Relaxed structures: Mo2Ru3Co3

In Mo2Ru3Co3, every Ru atom was replaced by Rh or Ag. Each began in the structure of Mo2Ru3Co3, and the atoms and the lattice relaxed within its symmetry.

Mo2Ag3Co3 (Amm2), held on the lattice of Mo2Ru3Co3, relaxed in PBEsol (VASP):
{"group": "Amm2", "cell": {"a": 4.178, "b": 5.288, "c": 9.089}, "sites": [["Ag", "2a", 0, 0, 0.1522], ["Ag", "4e", 0.5, 0.2466, 0.5784], ["Co", "2b", 0.5, 0, 0.8336], ["Co", "4d", 0, 0.2304, 0.4082], ["Mo", "2a", 0, 0, 0.7063], ["Mo", "2b", 0.5, 0, 0.3346]]}
